Crystal record: Hf5RhNi4 (P4/mmm)

Hf5RhNi4 was modelled from Hf5RhCo4 (P4/mmm) by replacing Co by Ni.

Method
r2SCAN: meta-GGA DFT (VASP), gave the structure
RPA@r2SCAN: random-phase approximation (VASP), at the r2SCAN geometry
MACE-MPA-0: machine-learned potential, relaxed for itself

Computing times, on virtual CPUs of a shared Intel Xeon server
Method | k-points | One run
r2SCAN (VASP) | 11×11×2 | not given
r2SCAN (GPAW) | 11×11×2 | 5.3 min on 8 CPUs
r2SCAN-L (VASP) | 11×11×2 | not given
RPA@r2SCAN (VASP) | n/a | not given
MACE-MPA-0 | n/a | under 1 s on 1 CPU
One run is the wall time to compute the 10-atom cell from scratch, at fixed geometry with those k-points, plus any analysis of its bands, orbitals and charges, which differs between methods. The RPA's time for a cell covers about twenty starts of its program, on the primitive cell and several k-meshes, which count as one run.

A machine-learned potential finds that this structure, once disturbed, distorts and gains at least 82 meV per atom. The properties listed below are for a state with no moment on Ni. The RPA's numerical error is about 5 meV per atom in a crystal with a clear gap and 15 in one without, or at times three times that, so it doesn't resolve smaller differences. Its formation energies count from magnetic elements whose own energies can be 0.1 to 0.2 eV per atom off. The density of states is a broadened average over interpolated bands, and can be 20% or more from the value at the Fermi level itself.

Properties
Property | Method and value
Formation energy (eV/atom) | r2SCAN gives −0.511, RPA@r2SCAN gives −0.468, MACE-MPA-0 gives −0.523
Volume per atom (Å³) | r2SCAN gives 15.97, MACE-MPA-0 gives 16.45
Bulk modulus (GPa) | MACE-MPA-0 gives 144
Density of states at E_F (states/eV per atom) | r2SCAN gives 0.81

It has no band gap in r2SCAN, and the states at the Fermi level are mainly Hf d and Ni d.

Stability
At 0 K, MACE-MPA-0 finds it unstable, with imaginary vibration in a supercell of 40 atoms (down to 73i cm⁻¹).

Structure
The crystal is tetragonal (P4/mmm). Its primitive cell in POSCAR format:
Hf5RhNi4
1.0
3.1741 0 0
0 3.1741 0
0 0 15.8469
Ni Rh Hf
4 1 5
Direct
0.5 0.5 0.0977
0.5 0.5 0.9023
0.5 0.5 0.2976
0.5 0.5 0.7024
0.5 0.5 0.5
0 0 0
0 0 0.1976
0 0 0.8024
0 0 0.3949
0 0 0.6051